Relaxed structures: WO2

In WO2, every W atom was replaced by C, Si or Se. Each began in the structure of WO2, and the atoms and the lattice relaxed within its symmetry.

CO2 (P42/mnm), unstable to distortion according to a learned potential, relaxed in PBE (GPAW):
{"group": "P4_2/mnm", "cell": {"a": 5.359, "c": 2.148}, "sites": [["C", "2a", 0, 0, 0], ["O", "4g", 0.1323, 0.1323, 0.5]]}

SeO2 (P42/mnm), unstable to distortion according to a learned potential, relaxed in PBE (GPAW):
{"group": "P4_2/mnm", "cell": {"a": 4.806, "c": 3.153}, "sites": [["O", "4g", 0.1973, 0.1973, 0.5], ["Se", "2a", 0, 0, 0]]}
